Relaxed structures: Fe5Co3

In Fe5Co3, one Fe atom in 20 (next to 5 Co and 3 Fe) was replaced by Al, Zn or Ru. All runs used one cell of 32 atoms, in which the atoms and the lattice relaxed.

Al substituting for Fe (next to 5 Co and 3 Fe) in Fe5Co3 (R-3m), 1 in 20, spin-polarized, relaxed in r2SCAN:
{"group": "R3m", "cell": {"a": 8.02, "c": 19.666}, "sites": [["Al", "3a", 0, 0, 0.6247], ["Co", "3a", 0, 0, 0.249], ["Co", "3a", 0, 0, 0.4985], ["Co", "3a", 0, 0, 0.7519], ["Co", "9b", 0.0011, 0.5006, 0.7505], ["Co", "9b", 0.1669, 0.3337, 0.8332], ["Co", "9b", 0.1687, 0.3375, 0.5824], ["Fe", "3a", 0, 0, 0.0001], ["Fe", "3a", 0, 0, 0.1252], ["Fe", "3a", 0, 0, 0.3757], ["Fe", "3a", 0, 0, 0.8749], ["Fe", "9b", 0.0004, 0.5002, 0.125], ["Fe", "9b", 0.0016, 0.5008, 0.3747], ["Fe", "9b", 0.0055, 0.5027, 0.0005], ["Fe", "9b", 0.167, 0.334, 0.9583], ["Fe", "9b", 0.1673, 0.3346, 0.2087]]}

Al substituting for Fe (next to 5 Co and 3 Fe) in Fe5Co3 (R-3m), 1 in 20, spin-polarized, relaxed in PBEsol:
{"group": "R3m", "cell": {"a": 7.933, "c": 19.423}, "sites": [["Al", "3a", 0, 0, 0.1249], ["Co", "3a", 0, 0, 0.252], ["Co", "3a", 0, 0, 0.7491], ["Co", "3a", 0, 0, 0.9984], ["Co", "9b", 0.0011, 0.5005, 0.2506], ["Co", "9b", 0.1669, 0.3338, 0.3333], ["Co", "9b", 0.1686, 0.3372, 0.0824], ["Fe", "3a", 0, 0, 0.3752], ["Fe", "3a", 0, 0, 0.5002], ["Fe", "3a", 0, 0, 0.6247], ["Fe", "3a", 0, 0, 0.8749], ["Fe", "9b", 0.0004, 0.5002, 0.6247], ["Fe", "9b", 0.0011, 0.5005, 0.8746], ["Fe", "9b", 0.0048, 0.5024, 0.5005], ["Fe", "9b", 0.1669, 0.3338, 0.4586], ["Fe", "9b", 0.167, 0.3339, 0.7089]]}

Zn substituting for Fe (next to 5 Co and 3 Fe) in Fe5Co3 (R-3m), 1 in 20, spin-polarized, relaxed in r2SCAN:
{"group": "R3m", "cell": {"a": 8.029, "c": 19.668}, "sites": [["Co", "3a", 0, 0, 0.2496], ["Co", "3a", 0, 0, 0.498], ["Co", "3a", 0, 0, 0.7525], ["Co", "9b", 0.0007, 0.5004, 0.7502], ["Co", "9b", 0.1671, 0.3343, 0.8332], ["Co", "9b", 0.1692, 0.3384, 0.5826], ["Fe", "3a", 0, 0, 0.0004], ["Fe", "3a", 0, 0, 0.1253], ["Fe", "3a", 0, 0, 0.3764], ["Fe", "3a", 0, 0, 0.8748], ["Fe", "9b", 0.0014, 0.5007, 0.375], ["Fe", "9b", 0.0027, 0.5013, 0.0002], ["Fe", "9b", 0.1667, 0.3335, 0.4585], ["Fe", "9b", 0.1671, 0.3342, 0.9583], ["Fe", "9b", 0.1676, 0.3352, 0.2083], ["Zn", "3a", 0, 0, 0.6241]]}

Zn substituting for Fe (next to 5 Co and 3 Fe) in Fe5Co3 (R-3m), 1 in 20, spin-polarized, relaxed in PBEsol:
{"group": "R3m", "cell": {"a": 7.933, "c": 19.425}, "sites": [["Co", "3a", 0, 0, 0.2526], ["Co", "3a", 0, 0, 0.749], ["Co", "3a", 0, 0, 0.9979], ["Co", "9b", 0.0013, 0.5007, 0.2506], ["Co", "9b", 0.1672, 0.3344, 0.3332], ["Co", "9b", 0.1695, 0.339, 0.0822], ["Fe", "3a", 0, 0, 0.3752], ["Fe", "3a", 0, 0, 0.5003], ["Fe", "3a", 0, 0, 0.6248], ["Fe", "3a", 0, 0, 0.8751], ["Fe", "9b", 0.0004, 0.5002, 0.6247], ["Fe", "9b", 0.0016, 0.5008, 0.8745], ["Fe", "9b", 0.0053, 0.5026, 0.5006], ["Fe", "9b", 0.1671, 0.3341, 0.4586], ["Fe", "9b", 0.1675, 0.3349, 0.709], ["Zn", "3a", 0, 0, 0.125]]}

Ru substituting for Fe (next to 5 Co and 3 Fe) in Fe5Co3 (R-3m), 1 in 20, spin-polarized, relaxed in r2SCAN:
{"group": "R3m", "cell": {"a": 8.045, "c": 19.738}, "sites": [["Co", "3a", 0, 0, 0.2497], ["Co", "3a", 0, 0, 0.4988], ["Co", "3a", 0, 0, 0.752], ["Co", "9b", 0.1667, 0.3334, 0.0837], ["Co", "9b", 0.167, 0.3339, 0.8333], ["Co", "9b", 0.1688, 0.3377, 0.5823], ["Fe", "3a", 0, 0, 0.0002], ["Fe", "3a", 0, 0, 0.1253], ["Fe", "3a", 0, 0, 0.3753], ["Fe", "3a", 0, 0, 0.8749], ["Fe", "9b", 0.0003, 0.5002, 0.6247], ["Fe", "9b", 0.0013, 0.5006, 0.8745], ["Fe", "9b", 0.0018, 0.5009, 0.0003], ["Fe", "9b", 0.1668, 0.3337, 0.4585], ["Fe", "9b", 0.1676, 0.3352, 0.709], ["Ru", "3a", 0, 0, 0.6252]]}

Ru substituting for Fe (next to 5 Co and 3 Fe) in Fe5Co3 (R-3m), 1 in 20, spin-polarized, relaxed in PBEsol:
{"group": "R3m", "cell": {"a": 7.955, "c": 19.502}, "sites": [["Co", "3a", 0, 0, 0.2495], ["Co", "3a", 0, 0, 0.4982], ["Co", "3a", 0, 0, 0.7528], ["Co", "9b", 0.0001, 0.5, 0.7503], ["Co", "9b", 0.1671, 0.3342, 0.8332], ["Co", "9b", 0.1695, 0.3391, 0.5822], ["Fe", "3a", 0, 0, 0.0004], ["Fe", "3a", 0, 0, 0.1249], ["Fe", "3a", 0, 0, 0.3748], ["Fe", "3a", 0, 0, 0.8754], ["Fe", "9b", 0.0003, 0.5002, 0.875], ["Fe", "9b", 0.0031, 0.5015, 0.0004], ["Fe", "9b", 0.1667, 0.3334, 0.4582], ["Fe", "9b", 0.1667, 0.3334, 0.9584], ["Fe", "9b", 0.1671, 0.3342, 0.7085], ["Ru", "3a", 0, 0, 0.6256]]}
